Relaxed structures: SnGe3Si2N8

Biaxial strain was applied to SnGe3Si2N8 in the (001) plane. Positive strain is tensile. Indices refer to the conventional cell of the ordered crystal (Pm). The atoms and the rest of the lattice relaxed, so that the only stress is the imposed one.

SnGe3Si2N8 (Pm), relaxed in PBE (GPAW):
{"group": "Pm", "cell": {"a": 7.967, "b": 3.111, "c": 8.075, "beta": 117.91}, "sites": [["Ge", "1a", 0.7516, 0, 0.5727], ["Ge", "1a", 0.8452, 0, 0.2453], ["Ge", "1b", 0.1612, 0.5, 0.7732], ["N", "1a", 0.0171, 0, 0.7124], ["N", "1a", 0.2982, 0, 0.3293], ["N", "1a", 0.653, 0, 0.3138], ["N", "1a", 0.7298, 0, 0.99], ["N", "1b", 0.3133, 0.5, 0.6535], ["N", "1b", 0.3382, 0.5, 0.0388], ["N", "1b", 0.6653, 0.5, 0.6261], ["N", "1b", 0.9909, 0.5, 0.3238], ["Si", "1a", 0.4041, 0, 0.1756], ["Si", "1b", 0.2388, 0.5, 0.4101], ["Sn", "1b", 0.5932, 0.5, 0.8354]]}

SnGe3Si2N8 (Pm), -0.5% biaxial strain in the (001) plane, relaxed in PBE (GPAW):
{"group": "Pm", "cell": {"a": 7.927, "b": 3.095, "c": 8.08, "beta": 117.66}, "sites": [["Ge", "1a", 0.7495, 0, 0.5704], ["Ge", "1a", 0.8463, 0, 0.245], ["Ge", "1b", 0.1601, 0.5, 0.7735], ["N", "1a", 0.0151, 0, 0.7133], ["N", "1a", 0.2988, 0, 0.3298], ["N", "1a", 0.6527, 0, 0.3125], ["N", "1a", 0.734, 0, 0.9904], ["N", "1b", 0.3137, 0.5, 0.6546], ["N", "1b", 0.3377, 0.5, 0.0381], ["N", "1b", 0.6612, 0.5, 0.6232], ["N", "1b", 0.9923, 0.5, 0.3261], ["Si", "1a", 0.4037, 0, 0.1749], ["Si", "1b", 0.2409, 0.5, 0.4119], ["Sn", "1b", 0.5939, 0.5, 0.8363]]}

SnGe3Si2N8 (Pm), +0.5% biaxial strain in the (001) plane, relaxed in PBE (GPAW):
{"group": "Pm", "cell": {"a": 8.007, "b": 3.126, "c": 8.07, "beta": 118.18}, "sites": [["Ge", "1a", 0.7538, 0, 0.575], ["Ge", "1a", 0.844, 0, 0.2456], ["Ge", "1b", 0.1624, 0.5, 0.773], ["N", "1a", 0.0191, 0, 0.7114], ["N", "1a", 0.2974, 0, 0.3288], ["N", "1a", 0.6534, 0, 0.3151], ["N", "1a", 0.7251, 0, 0.9897], ["N", "1b", 0.313, 0.5, 0.6524], ["N", "1b", 0.3386, 0.5, 0.0396], ["N", "1b", 0.6699, 0.5, 0.6293], ["N", "1b", 0.9895, 0.5, 0.3214], ["Si", "1a", 0.4045, 0, 0.1763], ["Si", "1b", 0.2368, 0.5, 0.4082], ["Sn", "1b", 0.5925, 0.5, 0.8343]]}

SnGe3Si2N8 (Pm), +1% biaxial strain in the (001) plane, relaxed in PBE (GPAW):
{"group": "Pm", "cell": {"a": 8.047, "b": 3.142, "c": 8.066, "beta": 118.45}, "sites": [["Ge", "1a", 0.7562, 0, 0.5773], ["Ge", "1a", 0.8428, 0, 0.2459], ["Ge", "1b", 0.1636, 0.5, 0.7727], ["N", "1a", 0.0212, 0, 0.7103], ["N", "1a", 0.2967, 0, 0.3282], ["N", "1a", 0.6537, 0, 0.3165], ["N", "1a", 0.72, 0, 0.9894], ["N", "1b", 0.3126, 0.5, 0.6512], ["N", "1b", 0.3388, 0.5, 0.0404], ["N", "1b", 0.6748, 0.5, 0.6328], ["N", "1b", 0.988, 0.5, 0.319], ["Si", "1a", 0.4049, 0, 0.1769], ["Si", "1b", 0.2347, 0.5, 0.4062], ["Sn", "1b", 0.5919, 0.5, 0.8332]]}

SnGe3Si2N8 (Pm), +1% biaxial strain in the (001) plane, other dimensions held, relaxed in PBE (GPAW):
{"group": "Pm", "cell": {"a": 8.047, "b": 3.142, "c": 8.092, "beta": 118.15}, "sites": [["Ge", "1a", 0.7567, 0, 0.5765], ["Ge", "1a", 0.8423, 0, 0.2442], ["Ge", "1b", 0.1641, 0.5, 0.774], ["N", "1a", 0.0214, 0, 0.7114], ["N", "1a", 0.2974, 0, 0.3292], ["N", "1a", 0.654, 0, 0.3166], ["N", "1a", 0.7176, 0, 0.9888], ["N", "1b", 0.3124, 0.5, 0.6511], ["N", "1b", 0.339, 0.5, 0.0409], ["N", "1b", 0.6755, 0.5, 0.6327], ["N", "1b", 0.9878, 0.5, 0.3178], ["Si", "1a", 0.4054, 0, 0.1775], ["Si", "1b", 0.2348, 0.5, 0.4069], ["Sn", "1b", 0.5915, 0.5, 0.8322]]}
